Relaxed structures: CoNiAl2

Shear strain was applied to CoNiAl2 between [100] and [001]. The strain is the decrease of the right angle between them, in hundredths of a radian. Only the atoms relaxed in the strained cells.

CoNiAl2 (P4/mmm), +1.5% shear strain between [100] and [001], spin-polarized, relaxed in PBE (VASP):
{"group": "P2/m", "cell": {"a": 2.892, "b": 2.892, "c": 5.689, "beta": 90.86}, "sites": [["Al", "2m", 0.0006, 0, 0.2455], ["Co", "1e", 0.5, 0.5, 0], ["Ni", "1h", 0.5, 0.5, 0.5]]}

CoNiAl2 (P4/mmm), +3% shear strain between [100] and [001], spin-polarized, relaxed in PBE (VASP):
{"group": "P2/m", "cell": {"a": 2.893, "b": 2.892, "c": 5.69, "beta": 91.72}, "sites": [["Al", "2m", 0.0012, 0, 0.2455], ["Co", "1e", 0.5, 0.5, 0], ["Ni", "1h", 0.5, 0.5, 0.5]]}

CoNiAl2 (P4/mmm), +4.5% shear strain between [100] and [001], spin-polarized, relaxed in PBE (VASP):
{"group": "P2/m", "cell": {"a": 2.893, "b": 2.892, "c": 5.691, "beta": 92.58}, "sites": [["Al", "2m", 0.0018, 0, 0.2454], ["Co", "1e", 0.5, 0.5, 0], ["Ni", "1h", 0.5, 0.5, 0.5]]}
